Relaxed structures: InGaSeTe

One point defect at a time was put into strained InGaSeTe: In vacancy; Te-on-In antisite; Te vacancy. The perfect cell has 28 atoms. Its lattice was held, and the atoms relaxed.

InGaSeTe (R3m), under +1% of biaxial strain in the (0001) plane (on the ordered crystal's own axes), relaxed in PBE+D3(BJ) (VASP):
{"group": "R3m", "cell": {"a": 4.089, "c": 24.642}, "sites": [["Ga", "3a", 0, 0, 0.0583], ["In", "3a", 0, 0, 0.9519], ["Se", "3a", 0, 0, 0.7668], ["Te", "3a", 0, 0, 0.557]]}

A neutral In vacancy in InGaSeTe (R3m), under +1% of biaxial strain in the (0001) plane (on the ordered crystal's own axes), 28-atom cell, spin-polarized, relaxed in PBE+D3(BJ) (VASP):
{"group": "R3", "cell": {"a": 10.819, "c": 24.642}, "sites": [["Ga", "3a", 0, 0, 0.6911], ["Ga", "9b", 0.0384, 0.2363, 0.3206], ["Ga", "9b", 0.1485, 0.719, 0.6547], ["In", "9b", 0.0548, 0.2443, 0.4279], ["In", "9b", 0.144, 0.7221, 0.7622], ["Se", "3a", 0, 0, 0.9472], ["Se", "9b", 0.0504, 0.2525, 0.614], ["Se", "9b", 0.1373, 0.7076, 0.9474], ["Te", "3a", 0, 0, 0.1568], ["Te", "9b", 0.0381, 0.2036, 0.8146], ["Te", "9b", 0.1464, 0.7209, 0.1567]]}

A neutral Te-on-In antisite in InGaSeTe (R3m), under +1% of biaxial strain in the (0001) plane (on the ordered crystal's own axes), 28-atom cell, spin-polarized, relaxed in PBE+D3(BJ) (VASP):
{"group": "R3", "cell": {"a": 10.819, "c": 24.642}, "sites": [["Ga", "3a", 0, 0, 0.6377], ["Ga", "9b", 0.0477, 0.2416, 0.3227], ["Ga", "9b", 0.1444, 0.7209, 0.6591], ["In", "9b", 0.0528, 0.2477, 0.4294], ["In", "9b", 0.1491, 0.7329, 0.7664], ["Se", "3a", 0, 0, 0.954], ["Se", "9b", 0.05, 0.2525, 0.6061], ["Se", "9b", 0.1406, 0.7141, 0.9505], ["Te", "3a", 0, 0, 0.1581], ["Te", "3a", 0, 0, 0.7459], ["Te", "9b", 0.034, 0.2222, 0.8324], ["Te", "9b", 0.1443, 0.7182, 0.1554]]}

A neutral Te vacancy in InGaSeTe (R3m), under +1% of biaxial strain in the (0001) plane (on the ordered crystal's own axes), 28-atom cell, relaxed in PBE+D3(BJ) (VASP):
{"group": "R3", "cell": {"a": 10.819, "c": 24.642}, "sites": [["Ga", "3a", 0, 0, 0.5134], ["Ga", "9b", 0.0507, 0.24, 0.1816], ["Ga", "9b", 0.1478, 0.7108, 0.5124], ["In", "3a", 0, 0, 0.6199], ["In", "9b", 0.0634, 0.2465, 0.2882], ["In", "9b", 0.1794, 0.7008, 0.6194], ["Se", "3a", 0, 0, 0.7973], ["Se", "9b", 0.0497, 0.2393, 0.4726], ["Se", "9b", 0.1463, 0.717, 0.8064], ["Te", "9b", 0.0674, 0.2533, 0.6786], ["Te", "9b", 0.1428, 0.7318, 0.013]]}
